Relaxed structures: FePd

In FePd, every Fe atom was replaced by Co or Ni. Each began in the structure of FePd, and the atoms and the lattice relaxed within its symmetry.

FePd (R-3m), spin-polarized, relaxed in PBE (VASP):
{"group": "R-3m", "cell": {"a": 2.718, "c": 13.047}, "sites": [["Fe", "3b", 0, 0, 0.5], ["Pd", "3a", 0, 0, 0]]}

CoPd (R-3m), spin-polarized, relaxed in PBE (VASP):
{"group": "R-3m", "cell": {"a": 2.679, "c": 12.899}, "sites": [["Co", "3b", 0, 0, 0.5], ["Pd", "3a", 0, 0, 0]]}

NiPd (R-3m), spin-polarized, relaxed in PBE (VASP):
{"group": "R-3m", "cell": {"a": 2.697, "c": 12.708}, "sites": [["Ni", "3b", 0, 0, 0.5], ["Pd", "3a", 0, 0, 0]]}
